Monoclinic Hg5S2SeTe2 from first principles

This crystal was derived from Pb5S2SeTe2 (C2/m; itself made from PbS by substitution) by replacing Pb by Sn, then replacing Sn by Hg.

Method
The geometry is from r2SCAN (VASP, 450 eV cutoff) under symmetry constraints. Values from PBEsol (VASP) and the machine-learned potential MACE-MPA-0 follow a separate relaxation.

Computing times, on virtual CPUs of a shared Intel Xeon server
Method | k-points | One run
r2SCAN (VASP) | 8×8×8 | not given
r2SCAN (GPAW) | 8×8×8 | 30 min on 8 CPUs
PBEsol (VASP) | 8×8×8 | not given
HSE06 (VASP) | 4×4×4 | not given
MACE-MPA-0 | n/a | under 1 s on 1 CPU
One run is the wall time to compute the 10-atom cell from scratch, at fixed geometry with those k-points, plus any analysis of its bands, orbitals and charges, which differs between methods.

A machine-learned potential finds that this structure, once disturbed, distorts and gains at least 104 meV per atom. The formation energy's elemental references include the S8 molecule. The density of states is a broadened average over interpolated bands, and can be 20% or more from the value at the Fermi level itself.

Structure
{"space_group": "C2/m (No. 12)", "abc_angstrom": [13.743, 4.118, 10.121], "angles": [90, 120.01, 90], "sites": [["S", "4i", 0.2865, 0, 0.6797], ["Se", "2d", 0, 0.5, 0.5], ["Te", "4i", 0.0955, 0, 0.8934], ["Hg", "4i", 0.1064, 0, 0.4108], ["Hg", "4i", 0.2919, 0, 0.2231], ["Hg", "2b", 0, 0.5, 0]]}

Properties
Property | Method and value
Formation energy (eV/atom) | r2SCAN gives −0.057, PBEsol gives −0.064, MACE-MPA-0 gives −0.023
Volume per atom (Å³) | r2SCAN gives 24.80, PBEsol gives 23.74, MACE-MPA-0 gives 26.01
Density of states at E_F (states/eV per atom) | r2SCAN gives 0.38, PBEsol gives 0.40

It has no band gap in r2SCAN. In GPAW, r2SCAN gives a formation energy of −0.108 eV/atom.

Stability
At 0 K, MACE-MPA-0 finds it unstable, with imaginary vibration at the zone centre (down to 41i cm⁻¹).